Computed properties of Ti3TaSi2 (Cmmm)

Ti3TaSi2 was built from Ti3MoSi2 (Cmmm; itself made from TiSi by substitution) by replacing Mo by Ta.

Our DFT code relaxed the cell in r2SCAN, with our DFT code's soft PAW datasets, plane waves to 500 eV, Gaussian smearing of 0.1 eV. A copy was also relaxed with PBEsol (our DFT code).

Computing times, on virtual CPUs of a shared AMD EPYC server
Method | k-points | One run
r2SCAN (our DFT code) | 10×10×11 | 62 s on 1 CPU
PBEsol (our DFT code) | 10×10×11 | 44 s on 1 CPU
SCAN (VASP) | 10×10×11 | not given
MS1 (VASP) | 10×10×11 | not given
HSE06 (our DFT code) | 8×8×9 | 69 s on 6 CPUs
One run is the wall time to compute the 6-atom cell from scratch, at fixed geometry with those k-points, plus any analysis of its bands, orbitals and charges, which differs between methods.

The plasma energy is the unscreened one, from the bands' slopes on the Fermi surface, which was sampled on a fine grid of its own, and not on the k-mesh. It is not the plasmon's energy, which is shifted by transitions between bands. Among metals that have been measured, Drude fits to optical data mostly come within 10% of such values for simple and noble metals. They are up to about 40% lower for transition metals and their compounds, and lower still for strongly correlated ones. The mean over directions is a root mean square. Spin-orbit coupling can matter with Ta: in tests on metals with 5d elements, it lowered the plasma energy by 5% typically and 17% at most. The resistivity is only the part that phonons cause in a perfect, ordered crystal, by the Boltzmann equation with harmonic phonons and no thermal expansion. In tests, half of 74 compounds measured 1.1 to 2 times r2SCAN's value, or 1.2 to 2.1 times PBEsol's, in part from their defects. A quarter measured more, carbides often several times as much, and a few about a third less than was computed. Spin-orbit coupling is left out, and can matter with Ta: in tests with Ta, W, Re, Ir and Pt, leaving it out put the resistivity 4 to 36% low. With a mean free path under about 3 nm a real metal's resistivity begins to saturate. That is left out, and may be why PBEsol puts titanium's and vanadium's about 25% high. Vanadium's is 60% high in r2SCAN, which makes its coupling too strong. The mean over directions is the inverse of the mean conductivity, and is near a polycrystal's value.

The crystal is orthorhombic (Cmmm). Its primitive cell in POSCAR format:
Ti3TaSi2
1.0
2.039 -6.3809 0
2.039 6.3809 0
0 0 3.561
Si Ti Ta
2 3 1
Direct
0.6529 0.3471 0.5
0.3471 0.6529 0.5
0.5 0.5 0
0.8246 0.1754 0
0.1754 0.8246 0
0 0 0.5

Method | Formation energy (eV/atom) | Volume per atom (Å³) | Resistivity from phonons at 300 K (mean over directions), in μΩ cm | Drude plasma energy (mean over directions), in eV
r2SCAN | −0.540 | 15.44 | 48.2 | 3.45
PBEsol | −0.582 | 15.10 | 49.5 | 3.40

It has no band gap in r2SCAN, and the states at the Fermi level are mainly Ti d. It has none in HSE06 either.

At 0 K, r2SCAN finds no imaginary vibration in a supercell of 216 atoms.